Hexagonal Nb6FeSb2 from first principles

This crystal was built from Zr6FeSb2 (P-62m) by replacing Zr by Nb.

We optimised the atoms and lattice with plane-wave r2SCAN in our DFT code, keeping the symmetry. For comparison we relaxed it with the hybrid HSE06 (our DFT code) and PBEsol (our DFT code).

Computing times, on virtual CPUs of a shared AMD EPYC server
Method | k-points | One run
r2SCAN (our DFT code) | 5×5×9 | 54 s on 1 CPU
PBEsol (our DFT code) | 5×5×9 | 34 s on 1 CPU
r2SCAN+rVV10 (VASP) | 5×5×9 | not given
r2SCAN-L (VASP) | 5×5×9 | not given
HISS (our DFT code) | 5×5×9 | 1.9 min on 6 CPUs
HSE06 (our DFT code) | 5×5×9 | 1.7 min on 6 CPUs
PBEsol+DMFT (w2dynamics) | 10×6×6 | not given
One run is the wall time to compute the 9-atom cell from scratch, at fixed geometry with those k-points, plus any analysis of its bands, orbitals and charges, which differs between methods. DMFT's k-points and times are for primitive cells, which can have fewer atoms, and one run covers its bands and all the iterations of its loop.

The properties listed below are for a state with no moment on Fe. HSE06 tends to make a metal's bands too wide and its moments too large, so a GGA is often nearer to measurement. The density of states is a broadened average over interpolated bands, and can be 20% or more from the value at the Fermi level itself. A review of the runs doubts the formation energy from HSE06 (our DFT code), as the reference from which the result counts may be unsound.

Property | r2SCAN | HSE06 | PBEsol
Formation energy (eV/atom) | −0.138 | −0.090 | −0.185
Volume per atom (Å³) | 18.15 | 17.85 | 17.73
Bulk modulus (GPa) | 177 | 187 | 182
Density of states at E_F (states/eV per atom) | 0.66 | 0.51 | 0.72
Shear modulus (GPa) | 68 | 74 | 69
Debye temperature from elasticity (K) | 355 | 369 | 357

It has no band gap in r2SCAN, and the states at the Fermi level are mainly Nb d. It has none in HISS or HSE06 either. Dynamical mean-field theory (PBEsol+DMFT in w2dynamics; U = 6.6 eV and J = 0.82 eV on Fe d; U = 3 eV and J = 0.48 eV on Nb d; a static U of 2 eV on Sb p) describes the paramagnet at 600 K. Such results depend on U and J, and some true Mott insulators stay metals. The paramagnet is a Fermi liquid. It has a mass enhancement of 1.2 and no large unscreened d moment.

At 0 K, PBEsol finds no imaginary vibration at the zone centre, though the machine-learned potential MACE-MPA-0 finds it unstable, with imaginary vibration in a supercell of 36 atoms (down to 37i cm⁻¹).

The crystal is hexagonal (P-62m). Its primitive cell in JSON:
{"lattice_angstrom": [[7.3737, 0.0, 0.0], [-3.6868, 6.3858, 0.0], [0.0, 0.0, 3.4693]], "species": ["Fe", "Nb", "Nb", "Nb", "Nb", "Nb", "Nb", "Sb", "Sb"], "fractional": [[0.0, 0.0, 0.0], [0.0, 0.6077, 0.0], [0.6077, 0.0, 0.0], [0.3923, 0.3923, 0.0], [0.0, 0.2397, 0.5], [0.2397, 0.0, 0.5], [0.7603, 0.7603, 0.5], [0.6667, 0.3333, 0.5], [0.3333, 0.6667, 0.5]]}